Relaxed structures: MgNiO2

In MgNiO2, every Mg atom was replaced by Ca, Zn or Cd. Each began in the structure of MgNiO2, and the atoms and the lattice relaxed within its symmetry.

ZnNiO2 (R-3m), spin-polarized, relaxed in PBE (GPAW):
{"group": "R-3m", "cell": {"a": 3.025, "c": 14.74}, "sites": [["Ni", "3b", 0, 0, 0.5], ["O", "6c", 0, 0, 0.2483], ["Zn", "3a", 0, 0, 0]]}

CdNiO2 (R-3m), spin-polarized, relaxed in PBE (GPAW):
{"group": "R-3m", "cell": {"a": 3.168, "c": 15.591}, "sites": [["Cd", "3a", 0, 0, 0], ["Ni", "3b", 0, 0, 0.5], ["O", "6c", 0, 0, 0.2381]]}

CdNiO2 (R-3m), held on the lattice of MgNiO2, spin-polarized, relaxed in PBE (GPAW):
{"group": "R-3m", "cell": {"a": 3.015, "c": 14.428}, "sites": [["Cd", "3a", 0, 0, 0], ["Ni", "3b", 0, 0, 0.5], ["O", "6c", 0, 0, 0.2372]]}
